Monoclinic CrCuTe4 from first principles

This crystal was built from CrAuTe4 (P2/m) by replacing Au by Cu.

How was it computed?
Structure relaxed by r2SCAN in a DFT program. Relaxed separately: the hybrid HSE06 and PBEsol.

Computing times, on virtual CPUs of a shared AMD EPYC server
Method | k-points | One run
r2SCAN | 8×10×6 | 2.3 min on 2 CPUs
PBEsol | 8×10×6 | 93 s on 2 CPUs
HSE06 | 7×8×5 | 60 s on 12 CPUs
PBEsol+DMFT (w2dynamics) | 10×6×6 | not given
One run is the wall time to compute the 6-atom cell from scratch, at fixed geometry with those k-points, plus any analysis of its bands, orbitals and charges, which differs between methods. DMFT's k-points and times are for primitive cells, which can have fewer atoms, and one run covers its bands and all the iterations of its loop.

r2SCAN tends to overstate a metal's moments. HSE06 tends to make a metal's bands too wide and its moments too large, so a GGA is often nearer to measurement. The density of states is a broadened average over interpolated bands, and can be 20% or more from the value at the Fermi level itself. Bulk CrCuTe4 was computed with parallel spins. At its relaxed geometry under PBEsol, the lower of two antiparallel starts ends within 15 meV per magnetic atom, so the true order is left open.

Where are the atoms?
The crystal is monoclinic (P2/m). Its primitive cell in JSON:
{"lattice_angstrom": [[5.6446, 0.0, -0.0089], [0.0, 3.9695, 0.0], [-0.1479, 0.0, 7.2367]], "species": ["Cr", "Te", "Te", "Te", "Te", "Cu"], "fractional": [[0.0, 0.5, 0.5], [0.2963, 0.0, 0.3783], [0.7037, 0.0, 0.6217], [0.2039, 0.5, 0.8449], [0.7961, 0.5, 0.1551], [0.0, 0.0, 0.0]]}

What does the calculation predict?
Property | r2SCAN | HSE06 | PBEsol
Formation energy (eV/atom) | −0.211 | −0.238 | −0.076
Spin moment per atom (μB) | 0.49 | 0.51 | 0.42
Volume per atom (Å³) | 27.02 | 27.01 | 24.59
Bulk modulus (GPa) | n/a | n/a | 38
Density of states at E_F (states/eV per atom) | 0.29 | 0.19 | 0.41
Shear modulus (GPa) | n/a | n/a | 20

It has no band gap in r2SCAN, and the states at the Fermi level are mainly Te p. It has none in HSE06 either. Dynamical mean-field theory (PBEsol+DMFT in w2dynamics; U = 4.5 eV and J = 0.7 eV on Cr d; a static U of 2 eV on Te p) describes the paramagnet at 600 K. Such results depend on U and J, and some true Mott insulators stay metals. The paramagnet is a bad metal, in which d electrons of Cr scatter too strongly to form quasiparticles, so it has no mass enhancement. It has unscreened d moments of up to 3.4 μB.

What is known of its stability?
At 0 K, r2SCAN finds no imaginary vibration at the zone centre, though the machine-learned potential PET-OMat-S finds a vibration that is very soft or unstable.